Relaxed structures: Ti4FeZn

One point defect at a time was put into Ti4FeZn: Ti vacancy (13-fold site); Fe vacancy. The perfect cell has 24 atoms. Its lattice was held, and the atoms relaxed.

Ti4FeZn (P4/mmm), relaxed in r2SCAN:
{"group": "P4/mmm", "cell": {"a": 2.964, "c": 10.279}, "sites": [["Fe", "1a", 0, 0, 0], ["Ti", "2g", 0, 0, 0.3245], ["Ti", "2h", 0.5, 0.5, 0.1424], ["Zn", "1d", 0.5, 0.5, 0.5]]}

Ti4FeZn (P4/mmm), relaxed in r2SCAN+rVV10:
{"group": "P4/mmm", "cell": {"a": 2.957, "c": 10.239}, "sites": [["Fe", "1a", 0, 0, 0], ["Ti", "2g", 0, 0, 0.325], ["Ti", "2h", 0.5, 0.5, 0.1427], ["Zn", "1d", 0.5, 0.5, 0.5]]}

A neutral Ti vacancy (13-fold site) in Ti4FeZn (P4/mmm), 24-atom cell, relaxed in r2SCAN:
{"group": "I4mm", "cell": {"a": 5.929, "c": 20.559}, "sites": [["Fe", "8c", 0.245, 0.245, 0.7503], ["Ti", "2a", 0, 0, 0.1872], ["Ti", "2a", 0, 0, 0.6802], ["Ti", "2a", 0, 0, 0.8226], ["Ti", "4b", 0, 0.5, 0.1788], ["Ti", "4b", 0, 0.5, 0.316], ["Ti", "8c", 0.2477, 0.2477, 0.0887], ["Ti", "8c", 0.2498, 0.2498, 0.9118], ["Zn", "2a", 0, 0, 0.4997], ["Zn", "2a", 0, 0, 0.9976], ["Zn", "4b", 0, 0.5, 0.4993]]}

A neutral Ti vacancy (13-fold site) in Ti4FeZn (P4/mmm), 24-atom cell, relaxed in PBEsol:
{"group": "I4mm", "cell": {"a": 5.871, "c": 20.44}, "sites": [["Fe", "8c", 0.245, 0.245, 0.7504], ["Ti", "2a", 0, 0, 0.1878], ["Ti", "2a", 0, 0, 0.68], ["Ti", "2a", 0, 0, 0.8227], ["Ti", "4b", 0, 0.5, 0.1792], ["Ti", "4b", 0, 0.5, 0.3167], ["Ti", "8c", 0.2468, 0.2468, 0.0891], ["Ti", "8c", 0.2489, 0.2489, 0.4107], ["Zn", "2a", 0, 0, 0.5002], ["Zn", "2a", 0, 0, 0.997], ["Zn", "4b", 0, 0.5, 0.4991]]}

A neutral Ti vacancy (13-fold site) in Ti4FeZn (P4/mmm), 24-atom cell, relaxed in r2SCAN+rVV10:
{"group": "I4mm", "cell": {"a": 5.914, "c": 20.478}, "sites": [["Fe", "8c", 0.2451, 0.2451, 0.7504], ["Ti", "2a", 0, 0, 0.1873], ["Ti", "2a", 0, 0, 0.68], ["Ti", "2a", 0, 0, 0.8228], ["Ti", "4b", 0, 0.5, 0.1788], ["Ti", "4b", 0, 0.5, 0.3162], ["Ti", "8c", 0.2474, 0.2474, 0.0885], ["Ti", "8c", 0.2496, 0.2496, 0.4118], ["Zn", "2a", 0, 0, 0.4999], ["Zn", "2a", 0, 0, 0.9973], ["Zn", "4b", 0, 0.5, 0.4993]]}

A neutral Fe vacancy in Ti4FeZn (P4/mmm), 24-atom cell, relaxed in r2SCAN:
{"group": "I4/mmm", "cell": {"a": 5.929, "c": 20.559}, "sites": [["Fe", "2b", 0, 0, 0.5], ["Fe", "4c", 0, 0.5, 0], ["Ti", "4e", 0, 0, 0.1653], ["Ti", "4e", 0, 0, 0.3396], ["Ti", "8g", 0, 0.5, 0.1614], ["Ti", "16m", 0.2479, 0.2479, 0.0699], ["Zn", "8f", 0.25, 0.25, 0.25]]}

A neutral Fe vacancy in Ti4FeZn (P4/mmm), 24-atom cell, relaxed in PBEsol:
{"group": "I4/mmm", "cell": {"a": 5.871, "c": 20.44}, "sites": [["Fe", "2b", 0, 0, 0.5], ["Fe", "4c", 0, 0.5, 0], ["Ti", "4e", 0, 0, 0.1647], ["Ti", "4e", 0, 0, 0.3401], ["Ti", "8g", 0, 0.5, 0.161], ["Ti", "16m", 0.2475, 0.2475, 0.0699], ["Zn", "8f", 0.25, 0.25, 0.25]]}

A neutral Fe vacancy in Ti4FeZn (P4/mmm), 24-atom cell, relaxed in r2SCAN+rVV10:
{"group": "I4/mmm", "cell": {"a": 5.914, "c": 20.478}, "sites": [["Fe", "2b", 0, 0, 0.5], ["Fe", "4c", 0, 0.5, 0], ["Ti", "4e", 0, 0, 0.1655], ["Ti", "4e", 0, 0, 0.3395], ["Ti", "8g", 0, 0.5, 0.1616], ["Ti", "16m", 0.2477, 0.2477, 0.07], ["Zn", "8f", 0.25, 0.25, 0.25]]}
